Relaxed structures: Sn2Te3

Biaxial strain was applied to Sn2Te3 in the (0001) plane. Positive strain is tensile. The atoms and the rest of the lattice relaxed, so that the only stress is the imposed one.

Sn2Te3 (R-3m), relaxed in r2SCAN+rVV10 (VASP):
{"group": "R-3m", "cell": {"a": 4.232, "c": 30.827}, "sites": [["Sn", "6c", 0, 0, 0.3971], ["Te", "3a", 0, 0, 0], ["Te", "6c", 0, 0, 0.2154]]}

Sn2Te3 (R-3m), relaxed in rev-vdW-DF2 (VASP):
{"group": "R-3m", "cell": {"a": 4.278, "c": 30.094}, "sites": [["Sn", "6c", 0, 0, 0.3993], ["Te", "3a", 0, 0, 0], ["Te", "6c", 0, 0, 0.2109]]}

Sn2Te3 (R-3m), relaxed in LDA (SIESTA):
{"group": "R-3m", "cell": {"a": 4.263, "c": 28.988}, "sites": [["Sn", "6c", 0, 0, 0.3998], ["Te", "3a", 0, 0, 0], ["Te", "6c", 0, 0, 0.2093]]}

Sn2Te3 (R-3m), +1.2% biaxial strain in the (0001) plane, relaxed in r2SCAN+rVV10 (VASP):
{"group": "R-3m", "cell": {"a": 4.283, "c": 30.357}, "sites": [["Sn", "6c", 0, 0, 0.3973], ["Te", "3a", 0, 0, 0], ["Te", "6c", 0, 0, 0.215]]}

Sn2Te3 (R-3m), +1.2% biaxial strain in the (0001) plane, relaxed in rev-vdW-DF2 (VASP):
{"group": "R-3m", "cell": {"a": 4.329, "c": 29.539}, "sites": [["Sn", "6c", 0, 0, 0.3996], ["Te", "3a", 0, 0, 0], ["Te", "6c", 0, 0, 0.2103]]}

Sn2Te3 (R-3m), +1.2% biaxial strain in the (0001) plane, relaxed in LDA (SIESTA):
{"group": "R-3m", "cell": {"a": 4.313, "c": 28.43}, "sites": [["Sn", "6c", 0, 0, 0.4001], ["Te", "3a", 0, 0, 0], ["Te", "6c", 0, 0, 0.2087]]}

Sn2Te3 (R-3m), +2.4% biaxial strain in the (0001) plane, relaxed in r2SCAN+rVV10 (VASP):
{"group": "R-3m", "cell": {"a": 4.333, "c": 29.784}, "sites": [["Sn", "6c", 0, 0, 0.3976], ["Te", "3a", 0, 0, 0], ["Te", "6c", 0, 0, 0.2145]]}

Sn2Te3 (R-3m), +2.4% biaxial strain in the (0001) plane, relaxed in rev-vdW-DF2 (VASP):
{"group": "R-3m", "cell": {"a": 4.38, "c": 28.934}, "sites": [["Sn", "6c", 0, 0, 0.3999], ["Te", "3a", 0, 0, 0], ["Te", "6c", 0, 0, 0.2097]]}

Sn2Te3 (R-3m), +2.4% biaxial strain in the (0001) plane, relaxed in LDA (SIESTA):
{"group": "R-3m", "cell": {"a": 4.364, "c": 27.867}, "sites": [["Sn", "6c", 0, 0, 0.4003], ["Te", "3a", 0, 0, 0], ["Te", "6c", 0, 0, 0.2082]]}

Sn2Te3 (R-3m), +3.6% biaxial strain in the (0001) plane, relaxed in r2SCAN+rVV10 (VASP):
{"group": "R-3m", "cell": {"a": 4.384, "c": 29.164}, "sites": [["Sn", "6c", 0, 0, 0.398], ["Te", "3a", 0, 0, 0], ["Te", "6c", 0, 0, 0.2138]]}

Sn2Te3 (R-3m), +3.6% biaxial strain in the (0001) plane, relaxed in rev-vdW-DF2 (VASP):
{"group": "R-3m", "cell": {"a": 4.432, "c": 28.352}, "sites": [["Sn", "6c", 0, 0, 0.4002], ["Te", "3a", 0, 0, 0], ["Te", "6c", 0, 0, 0.209]]}

Sn2Te3 (R-3m), +3.6% biaxial strain in the (0001) plane, relaxed in LDA (SIESTA):
{"group": "R-3m", "cell": {"a": 4.415, "c": 27.335}, "sites": [["Sn", "6c", 0, 0, 0.4005], ["Te", "3a", 0, 0, 0], ["Te", "6c", 0, 0, 0.2079]]}

Sn2Te3 (R-3m), +3.6% biaxial strain in the (0001) plane, other dimensions held, relaxed in r2SCAN+rVV10 (VASP):
{"group": "R-3m", "cell": {"a": 4.384, "c": 30.827}, "sites": [["Sn", "6c", 0, 0, 0.3957], ["Te", "3a", 0, 0, 0], ["Te", "6c", 0, 0, 0.2186]]}

Sn2Te3 (R-3m), +3.6% biaxial strain in the (0001) plane, other dimensions held, relaxed in rev-vdW-DF2 (VASP):
{"group": "R-3m", "cell": {"a": 4.432, "c": 30.095}, "sites": [["Sn", "6c", 0, 0, 0.3987], ["Te", "3a", 0, 0, 0], ["Te", "6c", 0, 0, 0.2131]]}

Sn2Te3 (R-3m), +3.6% biaxial strain in the (0001) plane, other dimensions held, relaxed in LDA (SIESTA):
{"group": "R-3m", "cell": {"a": 4.415, "c": 29.006}, "sites": [["Sn", "6c", 0, 0, 0.3997], ["Te", "3a", 0, 0, 0], ["Te", "6c", 0, 0, 0.2107]]}
